Relaxed structures: RhCo

A uniaxial stress strained RhCo along [11-20]. Positive strain is tensile. Indices refer to the conventional cell of the ordered crystal (R-3m). On the cubic axes of the simpler crystal in which Co and Rh aren't told apart, [11-20] is of the type <110>. The atoms and the rest of the lattice relaxed, so that the only stress is the imposed one.

RhCo (R-3m), -1% uniaxial strain along [11-20], spin-polarized, relaxed in PBE (GPAW):
{"group": "C2/m", "cell": {"a": 4.604, "b": 2.622, "c": 4.529, "beta": 110.14}, "sites": [["Co", "2d", 0, 0.5, 0.5], ["Rh", "2a", 0, 0, 0]]}

RhCo (R-3m), +1% uniaxial strain along [11-20], spin-polarized, relaxed in PBE (GPAW):
{"group": "C2/m", "cell": {"a": 4.569, "b": 2.675, "c": 4.496, "beta": 109.47}, "sites": [["Co", "2d", 0, 0.5, 0.5], ["Rh", "2a", 0, 0, 0]]}

RhCo (R-3m), +2% uniaxial strain along [11-20], spin-polarized, relaxed in PBE (GPAW):
{"group": "C2/m", "cell": {"a": 4.553, "b": 2.701, "c": 4.48, "beta": 109.15}, "sites": [["Co", "2d", 0, 0.5, 0.5], ["Rh", "2a", 0, 0, 0]]}

RhCo (R-3m), +2% uniaxial strain along [11-20], other dimensions held, spin-polarized, relaxed in PBE (GPAW):
{"group": "C2/m", "cell": {"a": 4.587, "b": 2.701, "c": 4.512, "beta": 109.81}, "sites": [["Co", "2d", 0, 0.5, 0.5], ["Rh", "2a", 0, 0, 0]]}
